Relaxed structures: MnNiP

Biaxial strain was applied to MnNiP in the (0001) plane. Positive strain is tensile. Indices refer to the conventional cell of the ordered crystal (P-62m). The atoms and the rest of the lattice relaxed, so that the only stress is the imposed one.

MnNiP (P-62m), -1.6% biaxial strain in the (0001) plane, spin-polarized, relaxed in PBE:
{"group": "P-62m", "cell": {"a": 5.765, "c": 3.514}, "sites": [["Mn", "3f", 0, 0.5998, 0], ["Ni", "3g", 0, 0.2565, 0.5], ["P", "1a", 0, 0, 0], ["P", "2d", "1/3", "2/3", 0.5]]}

MnNiP (P-62m), -0.8% biaxial strain in the (0001) plane, spin-polarized, relaxed in PBE:
{"group": "P-62m", "cell": {"a": 5.812, "c": 3.487}, "sites": [["Mn", "3f", 0, 0.6007, 0], ["Ni", "3g", 0, 0.2574, 0.5], ["P", "1a", 0, 0, 0], ["P", "2d", "1/3", "2/3", 0.5]]}

MnNiP (P-62m), +0.8% biaxial strain in the (0001) plane, spin-polarized, relaxed in PBE:
{"group": "P-62m", "cell": {"a": 5.905, "c": 3.429}, "sites": [["Mn", "3f", 0, 0.6021, 0], ["Ni", "3g", 0, 0.2592, 0.5], ["P", "1a", 0, 0, 0], ["P", "2d", "1/3", "2/3", 0.5]]}

MnNiP (P-62m), +1.6% biaxial strain in the (0001) plane, spin-polarized, relaxed in PBE:
{"group": "P-62m", "cell": {"a": 5.952, "c": 3.399}, "sites": [["Mn", "3f", 0, 0.6029, 0], ["Ni", "3g", 0, 0.2603, 0.5], ["P", "1a", 0, 0, 0], ["P", "2d", "1/3", "2/3", 0.5]]}

MnNiP (P-62m), +1.6% biaxial strain in the (0001) plane, other dimensions held, spin-polarized, relaxed in PBE:
{"group": "P-62m", "cell": {"a": 5.952, "c": 3.459}, "sites": [["Mn", "3f", 0, 0.603, 0], ["Ni", "3g", 0, 0.26, 0.5], ["P", "1a", 0, 0, 0], ["P", "2d", "1/3", "2/3", 0.5]]}
